Relaxed structures: Ba2Mg17

In Ba2Mg17, one Ba atom in 4 was replaced by K, Ca or Sr. All runs used one cell of 38 atoms, in which the atoms and the lattice relaxed.

Ba2Mg17 (R-3m), relaxed in r2SCAN:
{"group": "R-3m", "cell": {"a": 10.631, "c": 15.538}, "sites": [["Ba", "6c", 0, 0, 0.3382], ["Mg", "6c", 0, 0, 0.0981], ["Mg", "9d", 0, 0.5, 0.5], ["Mg", "18f", 0, 0.2909, 0], ["Mg", "18h", 0.0025, 0.5013, 0.8464]]}

Ba2Mg17 (R-3m), relaxed in PBEsol:
{"group": "R-3m", "cell": {"a": 10.546, "c": 15.449}, "sites": [["Ba", "6c", 0, 0, 0.3372], ["Mg", "6c", 0, 0, 0.0987], ["Mg", "9d", 0, 0.5, 0.5], ["Mg", "18f", 0, 0.2935, 0], ["Mg", "18h", 0.0005, 0.5003, 0.8469]]}

Ba2Mg17 (R-3m), relaxed in HSE06:
{"group": "R-3m", "cell": {"a": 10.651, "c": 15.582}, "sites": [["Ba", "6c", 0, 0, 0.3373], ["Mg", "6c", 0, 0, 0.0986], ["Mg", "9d", 0, 0.5, 0.5], ["Mg", "18f", 0, 0.292, 0], ["Mg", "18h", 0.0017, 0.5008, 0.8463]]}

K substituting for Ba in Ba2Mg17 (R-3m), 1 in 4, relaxed in r2SCAN:
{"group": "R3m", "cell": {"a": 10.64, "c": 31.066}, "sites": [["Ba", "3a", 0, 0, 0.3306], ["Ba", "3a", 0, 0, 0.6696], ["Ba", "3a", 0, 0, 0.831], ["K", "3a", 0, 0, 0.1707], ["Mg", "3a", 0, 0, 0.0495], ["Mg", "3a", 0, 0, 0.4507], ["Mg", "3a", 0, 0, 0.5488], ["Mg", "3a", 0, 0, 0.9511], ["Mg", "9b", 0.0022, 0.5011, 0.0767], ["Mg", "9b", 0.0034, 0.5017, 0.5767], ["Mg", "9b", 0.1674, 0.3347, 0.5831], ["Mg", "9b", 0.1674, 0.3349, 0.7566], ["Mg", "9b", 0.1684, 0.3368, 0.0828], ["Mg", "9b", 0.17, 0.34, 0.2571], ["Mg", "18c", 0, 0.2906, 0.0001], ["Mg", "18c", 0.042, 0.375, 0.1665]]}

K substituting for Ba in Ba2Mg17 (R-3m), 1 in 4, relaxed in PBEsol:
{"group": "R3m", "cell": {"a": 10.563, "c": 30.886}, "sites": [["Ba", "3a", 0, 0, 0.331], ["Ba", "3a", 0, 0, 0.6692], ["Ba", "3a", 0, 0, 0.8315], ["K", "3a", 0, 0, 0.1705], ["Mg", "3a", 0, 0, 0.0499], ["Mg", "3a", 0, 0, 0.4504], ["Mg", "3a", 0, 0, 0.5491], ["Mg", "3a", 0, 0, 0.9508], ["Mg", "9b", 0.0004, 0.5002, 0.0763], ["Mg", "9b", 0.0007, 0.5004, 0.4234], ["Mg", "9b", 0.0017, 0.5008, 0.5765], ["Mg", "9b", 0.1675, 0.3349, 0.583], ["Mg", "9b", 0.1684, 0.3369, 0.0827], ["Mg", "9b", 0.1692, 0.3384, 0.2575], ["Mg", "18c", 0.0395, 0.3727, 0.1664], ["Mg", "18c", 0.0406, 0.3739, 0.6667]]}

K substituting for Ba in Ba2Mg17 (R-3m), 1 in 4, relaxed in HSE06:
{"group": "R3m", "cell": {"a": 10.664, "c": 31.143}, "sites": [["Ba", "3a", 0, 0, 0.1686], ["Ba", "3a", 0, 0, 0.3308], ["Ba", "3a", 0, 0, 0.6691], ["K", "3a", 0, 0, 0.8294], ["Mg", "3a", 0, 0, 0.0491], ["Mg", "3a", 0, 0, 0.4511], ["Mg", "3a", 0, 0, 0.5496], ["Mg", "3a", 0, 0, 0.9502], ["Mg", "9b", 0.0006, 0.5003, 0.5767], ["Mg", "9b", 0.0016, 0.5008, 0.7503], ["Mg", "9b", 0.0039, 0.5019, 0.2506], ["Mg", "9b", 0.0064, 0.5032, 0.0762], ["Mg", "9b", 0.1674, 0.3347, 0.2567], ["Mg", "9b", 0.1682, 0.3363, 0.7566], ["Mg", "18c", 0.0003, 0.2927, 0.5003], ["Mg", "18c", 0.0419, 0.3752, 0.6665]]}

Ca substituting for Ba in Ba2Mg17 (R-3m), 1 in 4, relaxed in r2SCAN:
{"group": "R3m", "cell": {"a": 10.576, "c": 30.921}, "sites": [["Ba", "3a", 0, 0, 0.3306], ["Ba", "3a", 0, 0, 0.6694], ["Ba", "3a", 0, 0, 0.8311], ["Ca", "3a", 0, 0, 0.1668], ["Mg", "3a", 0, 0, 0.0503], ["Mg", "3a", 0, 0, 0.4511], ["Mg", "3a", 0, 0, 0.5491], ["Mg", "3a", 0, 0, 0.9511], ["Mg", "9b", 0.0013, 0.5007, 0.0774], ["Mg", "9b", 0.1668, 0.3336, 0.0833], ["Mg", "9b", 0.1678, 0.3356, 0.583], ["Mg", "9b", 0.1679, 0.3357, 0.2564], ["Mg", "9b", 0.1685, 0.3369, 0.9093], ["Mg", "9b", 0.1691, 0.3383, 0.7574], ["Mg", "18c", 0.0001, 0.2911, 0.9999], ["Mg", "18c", 0.04, 0.3709, 0.1668]]}

Ca substituting for Ba in Ba2Mg17 (R-3m), 1 in 4, relaxed in PBEsol:
{"group": "R3m", "cell": {"a": 10.501, "c": 30.766}, "sites": [["Ba", "3a", 0, 0, 0.1684], ["Ba", "3a", 0, 0, 0.3311], ["Ba", "3a", 0, 0, 0.669], ["Ca", "3a", 0, 0, 0.8333], ["Mg", "3a", 0, 0, 0.0492], ["Mg", "3a", 0, 0, 0.4506], ["Mg", "3a", 0, 0, 0.5491], ["Mg", "3a", 0, 0, 0.9495], ["Mg", "9b", 0.0004, 0.5002, 0.25], ["Mg", "9b", 0.0008, 0.5004, 0.9229], ["Mg", "9b", 0.0013, 0.5007, 0.0765], ["Mg", "9b", 0.0026, 0.5013, 0.7504], ["Mg", "9b", 0.0027, 0.5013, 0.5759], ["Mg", "9b", 0.0051, 0.5026, 0.4241], ["Mg", "18c", 0.0023, 0.2978, 0.4999], ["Mg", "18c", 0.04, 0.3732, 0.6667]]}

Ca substituting for Ba in Ba2Mg17 (R-3m), 1 in 4, relaxed in HSE06:
{"group": "R3m", "cell": {"a": 10.605, "c": 30.988}, "sites": [["Ba", "3a", 0, 0, 0.3309], ["Ba", "3a", 0, 0, 0.669], ["Ba", "3a", 0, 0, 0.8315], ["Ca", "3a", 0, 0, 0.167], ["Mg", "3a", 0, 0, 0.0506], ["Mg", "3a", 0, 0, 0.4508], ["Mg", "3a", 0, 0, 0.5493], ["Mg", "3a", 0, 0, 0.9508], ["Mg", "9b", 0.0002, 0.5001, 0.0774], ["Mg", "9b", 0.1669, 0.3338, 0.0833], ["Mg", "9b", 0.1676, 0.3352, 0.2564], ["Mg", "9b", 0.1679, 0.3358, 0.583], ["Mg", "9b", 0.1684, 0.3369, 0.7573], ["Mg", "9b", 0.1686, 0.3372, 0.9094], ["Mg", "18c", 0.0001, 0.292, 0.9999], ["Mg", "18c", 0.0391, 0.3702, 0.1667]]}

Sr substituting for Ba in Ba2Mg17 (R-3m), 1 in 4, relaxed in r2SCAN:
{"group": "R3m", "cell": {"a": 10.604, "c": 30.985}, "sites": [["Ba", "3a", 0, 0, 0.169], ["Ba", "3a", 0, 0, 0.3308], ["Ba", "3a", 0, 0, 0.6693], ["Mg", "3a", 0, 0, 0.0491], ["Mg", "3a", 0, 0, 0.4509], ["Mg", "3a", 0, 0, 0.549], ["Mg", "3a", 0, 0, 0.9504], ["Mg", "9b", 0, 0.5, 0.25], ["Mg", "9b", 0.0004, 0.5002, 0.4236], ["Mg", "9b", 0.0011, 0.5005, 0.7501], ["Mg", "9b", 0.0019, 0.5009, 0.077], ["Mg", "9b", 0.0037, 0.5018, 0.5764], ["Mg", "9b", 0.1676, 0.3353, 0.2563], ["Mg", "18c", 0.001, 0.2932, 0.4999], ["Mg", "18c", 0.0424, 0.3757, 0.6667], ["Sr", "3a", 0, 0, 0.8316]]}

Sr substituting for Ba in Ba2Mg17 (R-3m), 1 in 4, relaxed in PBEsol:
{"group": "R3m", "cell": {"a": 10.526, "c": 30.818}, "sites": [["Ba", "3a", 0, 0, 0.3312], ["Ba", "3a", 0, 0, 0.6688], ["Ba", "3a", 0, 0, 0.8315], ["Mg", "3a", 0, 0, 0.0498], ["Mg", "3a", 0, 0, 0.4507], ["Mg", "3a", 0, 0, 0.5494], ["Mg", "3a", 0, 0, 0.9506], ["Mg", "9b", 0.1667, 0.3334, 0.4101], ["Mg", "9b", 0.1667, 0.3335, 0.0833], ["Mg", "9b", 0.1669, 0.3338, 0.2567], ["Mg", "9b", 0.1673, 0.3345, 0.5832], ["Mg", "9b", 0.1674, 0.3348, 0.7571], ["Mg", "9b", 0.1676, 0.3352, 0.9095], ["Mg", "18c", 0.0001, 0.2934, 0], ["Mg", "18c", 0.0389, 0.3713, 0.1667], ["Sr", "3a", 0, 0, 0.1681]]}

Sr substituting for Ba in Ba2Mg17 (R-3m), 1 in 4, relaxed in HSE06:
{"group": "R3m", "cell": {"a": 10.63, "c": 31.056}, "sites": [["Ba", "3a", 0, 0, 0.3311], ["Ba", "3a", 0, 0, 0.6688], ["Ba", "3a", 0, 0, 0.8314], ["Mg", "3a", 0, 0, 0.0499], ["Mg", "3a", 0, 0, 0.4507], ["Mg", "3a", 0, 0, 0.5493], ["Mg", "3a", 0, 0, 0.9506], ["Mg", "9b", 0.0009, 0.5005, 0.0771], ["Mg", "9b", 0.1667, 0.3335, 0.0833], ["Mg", "9b", 0.1672, 0.3343, 0.9098], ["Mg", "9b", 0.1673, 0.3345, 0.5832], ["Mg", "9b", 0.1673, 0.3346, 0.2564], ["Mg", "9b", 0.1679, 0.3358, 0.7569], ["Mg", "18c", 0.0001, 0.2919, 0], ["Mg", "18c", 0.0403, 0.3726, 0.1667], ["Sr", "3a", 0, 0, 0.1682]]}
